Relaxed structures: Ni2Au2In

In Ni2Au2In, one In atom in 6 was replaced by Sn or Pb. All runs used one cell of 30 atoms, in which the atoms and the lattice relaxed.

Ni2Au2In (C2/c), relaxed in r2SCAN:
{"group": "C2/c", "cell": {"a": 7.144, "b": 12.64, "c": 4.397, "beta": 127.73}, "sites": [["Au", "4e", 0, 0.2533, 0.25], ["Au", "4e", 0, 0.3974, 0.75], ["In", "4e", 0, 0.1139, 0.75], ["Ni", "8f", 0.242, 0.0693, 0.4917]]}

Ni2Au2In (C2/c), relaxed in HSE06:
{"group": "C2/c", "cell": {"a": 7.144, "b": 12.68, "c": 4.396, "beta": 127.57}, "sites": [["Au", "4e", 0, 0.2535, 0.25], ["Au", "4e", 0, 0.3979, 0.75], ["In", "4e", 0, 0.1126, 0.75], ["Ni", "8f", 0.24, 0.0693, 0.4898]]}

Sn substituting for In in Ni2Au2In (C2/c), 1 in 6, relaxed in r2SCAN:
30
Lattice="-4.3878 -5.6703 0 2.1939 2.8352 6.3336 -8.7585 5.6569 0" pbc="T T T"
Au -8.763 1.408 0.042
Au -4.432 -4.269 0.055
Au -4.335 1.427 0.055
In -6.583 -1.421 1.714
In -2.184 -1.421 1.714
In -6.569 4.243 1.728
Au -10.966 1.403 1.861
Au -6.559 1.412 1.861
Au -2.19 1.414 1.933
Ni -4.383 -2.786 2.281
Ni -4.384 -0.056 2.281
Ni -8.766 -0.044 2.29
Ni -8.76 2.859 2.29
Ni -4.378 2.892 2.291
Ni -8.76 5.594 2.291
Ni -2.212 -2.794 4.044
Ni -6.555 -0.048 4.044
Ni -6.569 2.877 4.041
Ni -6.569 5.608 4.041
Ni -2.212 -0.083 4.069
Ni -2.167 2.912 4.069
Sn -4.384 -1.421 4.526
Au -8.763 1.408 4.463
Au -4.37 1.44 4.456
Au -0.009 1.388 4.456
In -8.77 4.227 4.62
In -4.368 4.259 4.62
Au -6.576 1.423 6.288
Au -2.19 1.414 6.292
Au -6.562 7.063 6.288

Sn substituting for In in Ni2Au2In (C2/c), 1 in 6, relaxed in PBEsol:
30
Lattice="-4.3736 -5.6113 0 2.1868 2.8057 6.2652 -8.7459 5.6103 0" pbc="T T T"
Au -8.746 1.402 0.046
Au -4.418 -4.223 0.056
Au -4.329 1.417 0.056
In -6.568 -1.401 1.662
In -2.179 -1.405 1.662
In -6.559 4.208 1.673
Au -10.946 1.398 1.801
Au -6.547 1.406 1.801
Au -2.186 1.403 1.871
Ni -4.371 -2.764 2.278
Ni -8.747 -0.028 2.286
Ni -4.375 -0.042 2.278
Ni -8.746 2.832 2.286
Ni -4.372 2.859 2.288
Ni -8.747 5.556 2.288
Ni -2.201 -2.775 3.977
Ni -2.203 -0.068 4.002
Ni -6.546 -0.032 3.977
Ni -6.558 2.846 3.977
Ni -2.169 2.873 4.002
Ni -6.561 5.569 3.977
Au -4.365 1.425 4.447
Au -0.008 1.38 4.447
Sn -4.373 -1.403 4.521
Au -8.746 1.402 4.452
In -8.755 4.195 4.607
In -4.363 4.22 4.607
Au -6.562 1.414 6.216
Au -2.186 1.403 6.221
Au -6.556 7.001 6.216

Sn substituting for In in Ni2Au2In (C2/c), 1 in 6, relaxed in HSE06:
30
Lattice="-4.399 -5.6828 0 2.1995 2.8414 6.364 -8.7395 5.6374 0" pbc="T T T"
Au -8.754 1.387 0.044
Au -4.454 -4.284 0.059
Au -4.315 1.42 0.059
In -6.585 -1.437 1.738
In -2.184 -1.427 1.738
In -6.555 4.228 1.748
Au -10.958 1.376 1.871
Au -6.55 1.397 1.871
Au -2.185 1.409 1.96
Ni -4.388 -2.786 2.293
Ni -8.76 -0.073 2.303
Ni -4.38 -0.078 2.293
Ni -8.748 2.847 2.303
Ni -4.369 2.895 2.304
Ni -8.74 5.561 2.304
Ni -2.224 -2.788 4.063
Ni -6.544 -0.076 4.063
Ni -2.216 -0.107 4.095
Ni -6.558 2.874 4.057
Ni -2.154 2.926 4.095
Ni -6.551 5.582 4.057
Sn -4.384 -1.432 4.519
Au -8.754 1.387 4.48
Au -4.36 1.431 4.471
Au -0.009 1.388 4.471
In -8.756 4.204 4.626
In -4.354 4.252 4.626
Au -6.567 1.409 6.315
Au -2.185 1.409 6.322
Au -6.542 7.047 6.315

Pb substituting for In in Ni2Au2In (C2/c), 1 in 6, relaxed in r2SCAN:
30
Lattice="-4.4061 -5.6867 0 2.2031 2.8434 6.3373 -8.7962 5.6743 0" pbc="T T T"
Au -4.35 -4.282 0.067
Au -8.8 1.412 0.051
Au -4.454 1.433 0.067
In -6.603 -1.425 1.719
In -2.201 -1.425 1.719
In -6.597 4.256 1.729
Au -10.993 1.404 1.891
Au -6.607 1.421 1.891
Au -2.199 1.419 1.892
Ni -4.401 -2.809 2.262
Ni -8.799 -0.058 2.288
Ni -4.404 -0.041 2.262
Ni -8.801 2.883 2.288
Ni -4.393 2.903 2.281
Ni -8.801 5.608 2.281
Ni -2.188 -2.811 4.049
Ni -6.616 -0.038 4.049
Ni -2.194 -0.052 4.057
Ni -6.603 2.894 4.054
Ni -2.204 2.889 4.057
Ni -6.592 5.617 4.054
Au 0.005 1.372 4.444
Au -4.403 1.465 4.444
Au -8.8 1.412 4.459
Pb -4.402 -1.425 4.608
In -8.793 4.239 4.611
In -4.401 4.273 4.611
Au -6.602 1.427 6.291
Au -2.199 1.419 6.287
Au -6.592 7.084 6.291

Pb substituting for In in Ni2Au2In (C2/c), 1 in 6, relaxed in PBEsol:
30
Lattice="-4.3902 -5.6277 0 2.1951 2.8139 6.269 -8.7796 5.6271 0" pbc="T T T"
Au -4.345 -4.234 0.067
Au -8.78 1.406 0.051
Au -4.435 1.42 0.067
In -6.585 -1.405 1.67
In -2.195 -1.409 1.67
In -6.585 4.22 1.675
Au -10.967 1.399 1.828
Au -6.593 1.414 1.828
Au -2.195 1.407 1.827
Ni -4.387 -2.791 2.265
Ni -8.777 -0.038 2.283
Ni -4.393 -0.024 2.265
Ni -8.782 2.851 2.283
Ni -4.386 2.867 2.279
Ni -8.783 5.574 2.279
Ni -2.181 -2.793 3.983
Ni -6.599 -0.021 3.983
Ni -2.189 -0.035 3.989
Ni -2.201 2.848 3.989
Ni -6.588 2.861 3.989
Ni -6.581 5.579 3.989
Au 0.003 1.361 4.442
Au -4.393 1.453 4.442
Au -8.78 1.406 4.452
Pb -4.39 -1.407 4.596
In -8.776 4.205 4.592
In -4.394 4.236 4.592
Au -6.586 1.418 6.221
Au -2.195 1.407 6.22
Au -6.583 7.023 6.221

Pb substituting for In in Ni2Au2In (C2/c), 1 in 6, relaxed in HSE06:
30
Lattice="-4.4171 -5.6965 0 2.2086 2.8482 6.3673 -8.7768 5.6519 0" pbc="T T T"
Au -4.378 -4.295 0.072
Au -8.791 1.391 0.055
Au -4.427 1.424 0.072
In -6.606 -1.439 1.739
In -2.199 -1.431 1.739
In -6.583 4.239 1.751
Au -10.987 1.377 1.902
Au -6.595 1.404 1.902
Au -2.194 1.413 1.919
Ni -4.406 -2.804 2.273
Ni -8.794 -0.087 2.302
Ni -4.4 -0.066 2.273
Ni -8.788 2.868 2.302
Ni -4.385 2.905 2.295
Ni -8.78 5.573 2.295
Ni -2.201 -2.801 4.069
Ni -6.605 -0.07 4.069
Ni -2.196 -0.082 4.08
Ni -6.59 2.889 4.071
Ni -2.192 2.908 4.08
Ni -6.575 5.589 4.071
Au -8.791 1.391 4.476
Au 0.002 1.374 4.459
Au -4.39 1.452 4.459
Pb -4.403 -1.435 4.595
In -8.778 4.215 4.62
In -4.387 4.263 4.62
Au -6.596 1.413 6.318
Au -2.194 1.413 6.315
Au -6.57 7.065 6.318
